Crystal record: Mg12RhIn3 (P4/mmm)

The starting structure is a calculated one from the Alexandria database (agm005919363).

The geometry is from r2SCAN (our DFT code, 500 eV cutoff) under symmetry constraints. Single-point runs followed with mTASK (VASP). Values from PBEsol (our DFT code) and the machine-learned potential PET-OMAD-S follow a separate relaxation.

Computing times, on virtual CPUs of a shared Intel Xeon server
Method | k-points | One run
r2SCAN (our DFT code) | 7×7×2 | 2.5 min on 1 CPU
r2SCAN (VASP) | 7×7×2 | not given
PBEsol (our DFT code) | 7×7×2 | 98 s on 1 CPU
r2SCAN+rVV10 (VASP) | 7×7×2 | not given
mTASK (VASP) | 7×7×2 | not given
HSE06 (our DFT code) | 7×7×2 | 98 s on 8 CPUs
PET-OMAD-S | n/a | under 1 s on 1 CPU
One run is the wall time to compute the 16-atom cell from scratch, at fixed geometry with those k-points, plus any analysis of its bands, orbitals and charges, which differs between methods.

mTASK is a more strongly nonlocal form of the meta-GGA TASK, made for the gaps of low-dimensional materials. The density of states is a broadened average over interpolated bands, and can be 20% or more from the value at the Fermi level itself.

Property | r2SCAN | PBEsol | PET-OMAD-S | mTASK
Formation energy (eV/atom) | −0.139 | −0.122 | −0.130 | n/a
Bulk modulus (GPa) | n/a | 48 | 43 | n/a
Density of states within 0.4 eV of E_F (states/eV per atom) | 0.38 | 0.40 | n/a | 0.32

At 0 K, PBEsol finds no imaginary vibration at the zone centre, though PET-OMAD-S finds it unstable, with imaginary vibration in a supercell of 64 atoms (down to 26i cm⁻¹).

{"space_group": "P4/mmm (No. 123)", "abc_angstrom": [4.363, 4.363, 17.609], "angles": [90, 90, 90], "sites": [["Mg", "1a", 0, 0, 0], ["Mg", "1b", 0, 0, 0.5], ["Mg", "2g", 0, 0, 0.2385], ["Mg", "4i", 0, 0.5, 0.1068], ["Mg", "4i", 0, 0.5, 0.3691], ["Rh", "1c", 0.5, 0.5, 0], ["In", "1d", 0.5, 0.5, 0.5], ["In", "2h", 0.5, 0.5, 0.2404]]}